Computed properties of PbGe4Se2Te3 (I4/mmm)

This crystal was modelled from PbSn4Se2Te3 (I4/mmm; itself made from PbSn4Te5 by substitution) by replacing Sn by Ge.

The geometry is from r2SCAN (VASP, 500 eV cutoff) under symmetry constraints. Values from PBEsol (VASP) and the machine-learned potential PET-OMat-S follow a separate relaxation.

Computing times, on virtual CPUs of a shared Intel Xeon server
Method | k-points | One run
r2SCAN (VASP) | 7×7×7 | 3.2 min on 8 CPUs
PBEsol (VASP) | 7×7×7 | 3.3 min on 2 CPUs
PET-OMat-S | n/a | under 1 s on 1 CPU
One run is the wall time to compute the 10-atom cell from scratch, at fixed geometry with those k-points, plus any analysis of its bands, orbitals and charges, which differs between methods.

A machine-learned potential finds that this structure, once disturbed, distorts and gains at least 50 meV per atom.

data_PbGe4Se2Te3
_symmetry_space_group_name_H-M 'I4/mmm'
_symmetry_Int_Tables_number 139
_cell_length_a 4.256
_cell_length_b 4.256
_cell_length_c 30.003
_cell_angle_alpha 90
_cell_angle_beta 90
_cell_angle_gamma 90
loop_
_atom_site_label
_atom_site_fract_x
_atom_site_fract_y
_atom_site_fract_z
Se1 0 0 0.1046
Ge1 0 0 0.3953
Ge2 0 0 0.1919
Te1 0 0 0.5
Te2 0 0 0.3011
Pb1 0 0 0

Property | r2SCAN | PBEsol | PET-OMat-S
Formation energy (eV/atom) | −0.082 | −0.127 | −0.133
Volume per atom (Å³) | 27.17 | 25.94 | 27.80

It has no band gap in r2SCAN.

At 0 K, PET-OMat-S finds it unstable, with imaginary vibration at the zone centre (down to 111i cm⁻¹).